Computed properties of Sc2HfN (Immm)

This crystal was derived from Sc2ZrN (Immm) by replacing Zr by Hf.

How was it computed?
PBEsol: plane-wave DFT, gave the structure
PET-OMAD-S: machine-learned potential, relaxed for itself

Computing times, on virtual CPUs of a shared AMD EPYC server
Method | k-points | One run
PBEsol | 11×11×11 | 40 s on 1 CPU
r2SCAN | 11×11×11 | 65 s on 1 CPU
HSE03 | 9×9×9 | 34 s on 6 CPUs
HSE06 | 9×9×9 | 36 s on 6 CPUs
PET-OMAD-S | n/a | under 1 s on 1 CPU
One run is the wall time to compute the 4-atom cell from scratch, at fixed geometry with those k-points, plus any analysis of its bands, orbitals and charges, which differs between methods.

The plasma energy is the unscreened one, from the bands' slopes on the Fermi surface, which was sampled on a fine grid of its own, and not on the k-mesh. It is not the plasmon's energy, which is shifted by transitions between bands. Among metals that have been measured, Drude fits to optical data mostly come within 10% of such values for simple and noble metals. They are up to about 40% lower for transition metals and their compounds, and lower still for strongly correlated ones. The mean over directions is a root mean square. Spin-orbit coupling can matter with Hf: in tests on metals with 5d elements, it lowered the plasma energy by 5% typically and 17% at most. The resistivity is only the part that phonons cause in a perfect, ordered crystal, by the Boltzmann equation with harmonic phonons and no thermal expansion. In tests, half of 74 compounds measured 1.1 to 2 times r2SCAN's value, or 1.2 to 2.1 times PBEsol's, in part from their defects. A quarter measured more, carbides often several times as much, and a few about a third less than was computed. Spin-orbit coupling is left out, and can matter with Hf: in tests with Ta, W, Re, Ir and Pt, leaving it out put the resistivity 4 to 36% low. The mean over directions is the inverse of the mean conductivity, and is near a polycrystal's value.

Where are the atoms?
The crystal is orthorhombic (Immm). Its primitive cell in JSON:
{"lattice_angstrom": [[-3.2473, 0.0, 0.0], [0.0, 4.3643, 0.0], [1.6237, -2.1822, -4.9515]], "species": ["N", "Sc", "Sc", "Hf"], "fractional": [[0.0, 0.5, 0.0], [0.6527, 0.6527, 0.3053], [0.3473, 0.3473, 0.6947], [0.0, 0.0, 0.0]]}

What is known of its stability?
At 0 K, PBEsol finds no imaginary vibration in a supercell of 256 atoms, though r2SCAN in a DFT program finds an imaginary vibration in a supercell of 256 atoms, which may only come from too few k-points.

What does the calculation predict?
Method | Formation energy (eV/atom) | Volume per atom (Å³) | Resistivity from phonons at 300 K (mean over directions), in μΩ cm | Drude plasma energy (mean over directions), in eV
PBEsol | −0.990 | 17.54 | 33.6 | 3.53
PET-OMAD-S | −1.032 | 17.40 | n/a | n/a

It has no band gap in PBEsol, and the states at the Fermi level are mainly Sc d and Hf d. It has none in HSE03 or HSE06 either.